Relaxed structures: SnS2

Sheets with different numbers of (0001) layers were taken from layered SnS2, stacked as in the bulk. Each sheet stands free in vacuum, and its atoms and in-plane lattice relaxed.

A sheet of SnS2 (P-3m1), 1 layer, relaxed in PBE+D3(BJ) (GPAW):
3
Lattice="3.6578 0 0 -1.8289 3.1677 0 0 0 15.9563" pbc="T T F"
S 0 2.112 6.495
Sn 0 0 7.978
S 1.829 1.056 9.462

A sheet of SnS2 (P-3m1), 2 layers, relaxed in PBE+D3(BJ) (GPAW):
6
Lattice="3.6599 0 0 -1.8299 3.1696 0 0 0 21.7558" pbc="T T F"
S 0 2.113 6.481
Sn 0 0 7.964
S 1.83 1.057 9.444
S 0 2.113 12.312
Sn 0 0 13.792
S 1.83 1.057 15.274

A sheet of SnS2 (P-3m1), 3 layers, relaxed in PBE+D3(BJ) (GPAW):
9
Lattice="3.6606 0 0 -1.8303 3.1702 0 0 0 27.5554" pbc="T T F"
S 0 2.113 6.467
Sn 0 0 7.949
S 1.83 1.057 9.429
S 0 2.113 12.299
Sn 0 0 13.778
S 1.83 1.057 15.257
S 0 2.113 18.126
Sn 0 0 19.606
S 1.83 1.057 21.088
